Computed properties of Ba2SrPd6Sn3 (C2/m)

Ba2SrPd6Sn3 was modelled from BaRh2Sn (R-3m) by replacing Rh by Pd, then replacing 33.3% of the Ba by Sr in an ordered pattern.

Our DFT code relaxed the cell in PBEsol, with our DFT code's soft PAW datasets, plane waves to 420 eV, Gaussian smearing of 0.1 eV. A copy was also relaxed with the hybrid HSE06 (our DFT code), the machine-learned potential PET-MAD-S 1.6 and r2SCAN (our DFT code).

Computing times, on virtual CPUs of a shared AMD EPYC server
Method | k-points | One run
PBEsol (our DFT code) | 6×6×6 | 2.7 min on 1 CPU
MS1 (VASP) | 6×6×6 | not given
r2SCAN (our DFT code) | 6×6×6 | 2 min on 2 CPUs
HSE06 (our DFT code) | 6×6×6 | 2.5 min on 16 CPUs
PET-MAD-S 1.6 | n/a | under 1 s on 1 CPU
One run is the wall time to compute the 12-atom cell from scratch, at fixed geometry with those k-points, plus any analysis of its bands, orbitals and charges, which differs between methods.

HSE06 tends to make a metal's bands too wide and its moments too large, so a GGA is often nearer to measurement. The density of states is a broadened average over interpolated bands, and can be 20% or more from the value at the Fermi level itself.

The crystal is monoclinic (C2/m). Its primitive cell in extended XYZ format, in Å:
12
Lattice="5.3652 0 2.6486 5.3686 0 -5.3046 -0.0017 6.8988 3.9766" pbc="T T T"
Pd 3.097 0 -0.011
Pd 8.551 2.309 -1.323
Pd 3.184 4.59 0.005
Pd 2.181 4.59 2.644
Pd 7.637 0 -2.645
Pd 7.548 2.309 1.316
Sn 2.684 0 -2.652
Sn 2.683 2.283 1.324
Sn 8.049 4.615 -0.004
Sr 0 0 0
Ba 5.367 2.295 -1.328
Ba 5.365 4.604 2.649

Property | PBEsol | HSE06 | PET-MAD-S 1.6 | r2SCAN
Formation energy (eV/atom) | −0.692 | −0.845 | −0.746 | −0.733
Volume per atom (Å³) | 24.54 | 25.41 | 25.26 | 25.35
Bulk modulus (GPa) | 60 | n/a | 55 | 60
Density of states within 0.4 eV of E_F (states/eV per atom) | 0.55 | 0.47 | n/a | 0.54
Shear modulus (GPa) | 25 | n/a | 23 | 24
Debye temperature from elasticity (K) | 209 | n/a | 200 | 205

It has no band gap in PBEsol, and the states at the Fermi level are mainly Sn p and Pd d. It has none in HSE06 either. Local-orbital BLYP in the program SIESTA disagrees on the volume per atom, giving 27.32 Å³.

At 0 K, PBEsol finds no imaginary vibration at the zone centre.